Relaxed structures: Mo2ReSnS8

In Mo2ReSnS8, every Re atom was replaced by Zr, Nb, Ta or W. Each began in the structure of Mo2ReSnS8, and the atoms and the lattice relaxed within its symmetry.

Mo2ReSnS8 (Amm2), relaxed in rVV10:
{"group": "Amm2", "cell": {"a": 12.092, "b": 6.719, "c": 11.732}, "sites": [["Mo", "2a", 0, 0, 0.3377], ["Mo", "2b", 0.5, 0, 0.1616], ["Mo", "4d", 0, 0.2452, 0.582], ["Re", "4e", 0.5, 0.249, 0.9191], ["S", "4c", 0.1242, 0, 0.1679], ["S", "4c", 0.1303, 0, 0.6571], ["S", "4c", 0.3723, 0, 0.8443], ["S", "4c", 0.3781, 0, 0.3325], ["S", "8f", 0.1302, 0.2347, 0.4227], ["S", "8f", 0.3698, 0.237, 0.0759], ["Sn", "2a", 0, 0, 0.8334], ["Sn", "2b", 0.5, 0, 0.6668]]}
